Relaxed structures: Ga2NP

The amount of Si in Ga2NP was varied, by putting it in place of one Ga atom (next to 1 N) in cells of 36, 16 and 8 atoms. In each cell the atoms and the lattice relaxed.

Si substituting for Ga (next to 1 N) in Ga2NP (P3m1), 5.56% Si, relaxed in PBE (VASP):
{"group": "R3m", "cell": {"a": 10.684, "c": 17.615}, "sites": [["Ga", "3a", 0, 0, 0.5423], ["Ga", "3a", 0, 0, 0.8768], ["Ga", "9b", 0.1051, 0.5526, 0.7351], ["Ga", "9b", 0.1104, 0.2208, 0.3999], ["Ga", "9b", 0.1104, 0.2209, 0.7332], ["Ga", "18c", 0.002, 0.3352, 0.5427], ["N", "3a", 0, 0, 0.1065], ["N", "3a", 0, 0, 0.4301], ["N", "3a", 0, 0, 0.7647], ["N", "18c", 0.0002, 0.3353, 0.0971], ["P", "9b", 0.1077, 0.2153, 0.2617], ["P", "9b", 0.1106, 0.2213, 0.5982], ["P", "9b", 0.1107, 0.2214, 0.933], ["Si", "3a", 0, 0, 0.2079]]}

Si substituting for Ga (next to 1 N) in Ga2NP (P3m1), 12.5% Si, relaxed in PBE (VASP):
16
Lattice="-3.5629 -0.0063 5.8611 3.5629 -0.0063 5.8611 -3.5629 6.1714 -0.0066" pbc="T T T"
N -1.777 1.03 2.215
N -3.563 4.112 2.203
Ga -1.821 3.073 2.693
Ga -3.563 6.159 2.74
P -1.828 3.106 5.138
P -3.563 6.114 5.166
Ga -1.815 1.011 6.107
Ga 1.815 1.011 6.107
Si -3.563 4.104 6.111
Ga 0 4.128 6.1
N -3.563 4.107 7.896
N -1.786 1.024 8.077
Ga 0 0.027 8.546
Ga -1.742 3.066 8.554
P -3.563 6.147 10.932
P -1.735 3.1 10.999

Si substituting for Ga (next to 1 N) in Ga2NP (P3m1), 25% Si, relaxed in PBE (VASP):
8
Lattice="3.5751 0 0 -1.7875 -3.0961 0 0 0 -11.4944" pbc="T T T"
Ga 0 -2.064 -11.295
N 0 -2.064 -9.299
Ga 0 0 -8.841
P 0 0 -6.34
Si 0 -2.064 -5.457
N 0 -2.064 -3.708
Ga 0 0 -3.145
P 0 0 -0.766
